Relaxed structures: C

In a sheet of pure C, a fraction x of the C atoms was replaced by Si. Every composition used one cell of 8 atoms, and the atoms and the in-plane lattice relaxed.

A sheet of Si3C5, unstable to distortion according to a learned potential, relaxed in PBEsol (VASP):
8
Lattice="5.8836 0 0 -2.9418 5.0953 0 0 0 13" pbc="T T F"
Si 0 0.009 6.5
C 2.942 0 6.5
C 1.646 0.748 6.5
C 4.237 0.748 6.5
Si -1.463 2.543 6.5
Si 1.463 2.543 6.5
C 2.942 3.397 6.5
C 0 3.599 6.5

A sheet of Si5C3, unstable to distortion according to a learned potential, relaxed in PBEsol (VASP):
8
Lattice="6.5722 0 0 -3.2861 5.6917 0 0 0 13" pbc="T T F"
Si 0 0 6.5
Si 3.286 0.215 6.5
C 1.63 0.941 6.5
C 4.942 0.941 6.5
Si 1.829 2.738 6.5
Si 4.743 2.738 6.5
Si 0 3.794 6.5
C 3.286 3.809 6.5

A sheet of Si7C, unstable to distortion according to a learned potential, relaxed in PBEsol (VASP):
8
Lattice="7.3564 0 0 -3.6782 6.3708 0 0 0 13" pbc="T T F"
Si 3.912 0.135 6.5
Si 7.123 0.135 6.5
Si 1.839 1.011 6.5
C 5.517 1.062 6.5
Si 5.517 2.916 6.5
Si 1.839 3.185 6.5
Si -0.044 4.272 6.5
Si 3.722 4.272 6.5
